Relaxed structures: CaCr2HfO6

One point defect at a time was put into CaCr2HfO6: O vacancy (4-fold site); Ca vacancy; Cr vacancy (site 2 of 2). The perfect cell has 40 atoms. Its lattice was held, and the atoms relaxed.

A neutral O vacancy (4-fold site) in CaCr2HfO6 (R3), 40-atom cell, spin-polarized, relaxed in r2SCAN:
39
Lattice="5.2831 3.0502 -4.5615 0 -6.1004 -4.5615 -5.2831 3.0502 -4.5615" pbc="T T T"
Ca -0.02 0.013 -13.647
O -0.696 -1.561 -10.929
O 1.737 0.175 -10.896
O -0.985 1.433 -10.9
Cr 0.035 -0.021 -9.858
Ca -2.618 1.483 -9.141
Ca 2.652 1.521 -9.07
Ca 0.017 -2.989 -9.028
O 3.07 -3.162 -8.606
O -4.25 -1.112 -8.571
O 3.824 -0.322 -8.597
O -1.653 3.442 -8.569
O -2.169 -3.155 -8.547
O -1.397 -0.355 -8.519
O 0.486 1.38 -8.497
O 1.165 4.27 -8.549
Cr -2.627 -1.538 -7.558
Cr 2.596 -1.518 -7.623
Cr -0.002 3.059 -7.566
Hf -0.056 0.081 -6.937
O -0.678 -4.618 -6.374
O 1.667 -2.872 -6.421
O -0.972 -1.693 -6.389
O -3.314 -0.033 -6.359
O 1.909 -0.041 -6.426
O 4.32 1.701 -6.388
O -3.658 2.906 -6.363
O -0.965 1.763 -6.317
O 1.612 2.907 -6.35
Cr 0.006 -3.053 -5.334
Cr -2.663 1.535 -5.305
Cr 2.627 1.512 -5.347
O 0.475 -1.614 -4.031
O -1.644 0.409 -4.007
O 1.15 1.21 -4.033
Cr -0.001 -0.009 -3.029
Hf 0 -3.063 -2.476
Hf 2.637 1.513 -2.487
Hf -2.633 1.521 -2.442

A neutral O vacancy (4-fold site) in CaCr2HfO6 (R3), 40-atom cell, spin-polarized, relaxed in PBEsol:
39
Lattice="5.2497 3.0309 -4.5187 0 -6.0618 -4.5187 -5.2497 3.0309 -4.5187" pbc="T T T"
Ca -0.019 0.011 -13.515
O -0.671 -1.542 -10.819
O 1.706 0.2 -10.799
O -0.989 1.393 -10.809
Cr 0.041 -0.017 -9.756
Ca -2.603 1.475 -9.056
Ca 2.633 1.511 -8.98
Ca 0.024 -2.968 -8.93
O -2.16 -3.129 -8.466
O 3.036 -3.129 -8.538
O -4.211 -1.101 -8.502
O 3.795 -0.335 -8.527
O -1.633 3.424 -8.493
O 1.157 4.235 -8.467
O -1.387 -0.359 -8.45
O 0.468 1.388 -8.437
Cr 2.584 -1.506 -7.561
Cr -2.609 -1.525 -7.489
Cr -0.002 3.035 -7.491
Hf -0.05 0.077 -6.865
O 1.64 -2.836 -6.378
O 1.921 -0.042 -6.377
O -0.659 -4.588 -6.313
O -0.969 -1.695 -6.331
O -3.28 -0.027 -6.298
O 4.286 1.696 -6.327
O -0.965 1.765 -6.254
O -3.639 2.875 -6.298
O 1.594 2.867 -6.291
Cr 0.007 -3.036 -5.279
Cr 2.609 1.5 -5.293
Cr -2.642 1.526 -5.241
O 0.464 -1.6 -3.998
O -1.628 0.409 -3.965
O 1.142 1.187 -4.002
Cr -0.002 -0.009 -3
Hf 2.622 1.501 -2.451
Hf 0.005 -3.045 -2.443
Hf -2.623 1.514 -2.392

A neutral Ca vacancy in CaCr2HfO6 (R3), 40-atom cell, spin-polarized, relaxed in r2SCAN:
{"group": "R3", "cell": {"a": 10.566, "c": 13.685}, "sites": [["Ca", "9b", 0.0042, 0.5033, 0.993], ["Cr", "3a", 0, 0, 0.217], ["Cr", "3a", 0, 0, 0.7221], ["Cr", "9b", 0.0068, 0.5031, 0.7231], ["Cr", "9b", 0.1682, 0.3404, 0.5556], ["Hf", "3a", 0, 0, 0.5107], ["Hf", "9b", 0.0004, 0.5017, 0.5127], ["O", "9b", 0.0048, 0.3186, 0.464], ["O", "9b", 0.0049, 0.8159, 0.4659], ["O", "9b", 0.0061, 0.2147, 0.9574], ["O", "9b", 0.0065, 0.7148, 0.9595], ["O", "9b", 0.0227, 0.8512, 0.1411], ["O", "9b", 0.036, 0.1576, 0.6241], ["O", "9b", 0.1749, 0.1513, 0.7962], ["O", "9b", 0.1792, 0.0504, 0.2933]]}

A neutral Ca vacancy in CaCr2HfO6 (R3), 40-atom cell, spin-polarized, relaxed in PBEsol (doubtful):
{"group": "R3", "cell": {"a": 10.499, "c": 13.556}, "sites": [["Ca", "9b", 0.0053, 0.5032, 0.9927], ["Cr", "3a", 0, 0, 0.2177], ["Cr", "3a", 0, 0, 0.721], ["Cr", "9b", 0.0084, 0.5044, 0.722], ["Cr", "9b", 0.1666, 0.3381, 0.5552], ["Hf", "3a", 0, 0, 0.5095], ["Hf", "9b", 0.0034, 0.5035, 0.5123], ["O", "9b", 0.0026, 0.3161, 0.4642], ["O", "9b", 0.0038, 0.8135, 0.4656], ["O", "9b", 0.0051, 0.7141, 0.9608], ["O", "9b", 0.0093, 0.2167, 0.9589], ["O", "9b", 0.0248, 0.8527, 0.141], ["O", "9b", 0.0348, 0.157, 0.6242], ["O", "9b", 0.1738, 0.1486, 0.7954], ["O", "9b", 0.1769, 0.0521, 0.294]]}

A neutral Cr vacancy (site 2 of 2) in CaCr2HfO6 (R3), 40-atom cell, spin-polarized, relaxed in r2SCAN:
{"group": "R3", "cell": {"a": 10.566, "c": 13.685}, "sites": [["Ca", "3a", 0, 0, 0.001], ["Ca", "9b", 0.1782, 0.816, 0.3299], ["Cr", "3a", 0, 0, 0.2253], ["Cr", "9b", 0.1648, 0.3381, 0.0569], ["Cr", "9b", 0.1696, 0.8267, 0.5542], ["Hf", "3a", 0, 0, 0.5177], ["Hf", "9b", 0.1704, 0.8288, 0.8464], ["O", "9b", 0.001, 0.2062, 0.9573], ["O", "9b", 0.01, 0.3558, 0.13], ["O", "9b", 0.0176, 0.7182, 0.9618], ["O", "9b", 0.0209, 0.8582, 0.133], ["O", "9b", 0.0625, 0.1728, 0.6172], ["O", "9b", 0.1522, 0.6721, 0.1312], ["O", "9b", 0.1592, 0.6884, 0.4685], ["O", "9b", 0.1781, 0.0345, 0.2929]]}

A neutral Cr vacancy (site 2 of 2) in CaCr2HfO6 (R3), 40-atom cell, spin-polarized, relaxed in PBEsol:
{"group": "R3", "cell": {"a": 10.499, "c": 13.556}, "sites": [["Ca", "3a", 0, 0, 0.9993], ["Ca", "9b", 0.1787, 0.8155, 0.3296], ["Cr", "3a", 0, 0, 0.2251], ["Cr", "9b", 0.1641, 0.3375, 0.056], ["Cr", "9b", 0.1688, 0.8266, 0.5538], ["Hf", "3a", 0, 0, 0.5163], ["Hf", "9b", 0.1712, 0.3428, 0.8455], ["O", "9b", 0.0011, 0.2083, 0.9585], ["O", "9b", 0.012, 0.3578, 0.1302], ["O", "9b", 0.0176, 0.7183, 0.962], ["O", "9b", 0.023, 0.8602, 0.1325], ["O", "9b", 0.0631, 0.1717, 0.6183], ["O", "9b", 0.1505, 0.6728, 0.1316], ["O", "9b", 0.1605, 0.6872, 0.4684], ["O", "9b", 0.1762, 0.0339, 0.2939]]}
